Relaxed structures: In6Se5S

In a sheet of In6Se5S, every In atom was replaced by Al or Ga. Each began in the structure of In6Se5S, and the atoms and the in-plane lattice relaxed within its symmetry.

A sheet of In6Se5S, relaxed in PBEsol (VASP):
12
Lattice="6.8764 -0.0007 0 -3.4376 5.9554 0 0 0 18.3915" pbc="T T F"
Se 2.297 0.007 6.533
Se -1.141 1.993 6.533
Se 2.297 3.978 6.514
In 4.592 0.001 7.827
In 1.154 1.999 7.827
In -2.294 3.978 7.827
In 1.168 2.022 10.6
In 4.555 3.977 10.6
In 1.168 5.934 10.6
S 2.297 3.978 11.739
Se 2.297 0.007 11.89
Se -1.141 1.993 11.89

A sheet of Al6Se5S, relaxed in PBEsol (VASP):
12
Lattice="6.3925 -0.0006 0 -3.1957 5.5364 0 0 0 17.9752" pbc="T T F"
Se 2.135 0.007 6.537
Se -1.061 1.853 6.537
Se 2.135 3.698 6.48
Al 1.081 1.872 7.708
Al 4.244 3.697 7.708
Al 1.081 5.524 7.708
Al 1.099 1.904 10.288
Al 4.207 3.697 10.288
Al 1.1 5.492 10.288
S 2.135 3.698 11.34
Se 2.135 0.007 11.455
Se -1.061 1.853 11.455

A sheet of Ga6Se5S, relaxed in PBEsol (VASP):
12
Lattice="6.4268 -0.0006 0 -3.2128 5.5661 0 0 0 17.8263" pbc="T T F"
Se 2.146 0.007 6.527
Se -1.067 1.863 6.527
Se 2.147 3.717 6.497
Ga 1.081 1.872 7.707
Ga 4.278 3.717 7.707
Ga 1.081 5.563 7.707
Ga 1.099 1.902 10.138
Ga 4.243 3.717 10.138
Ga 1.099 5.533 10.138
S 2.147 3.717 11.184
Se 2.146 0.007 11.316
Se -1.067 1.863 11.316
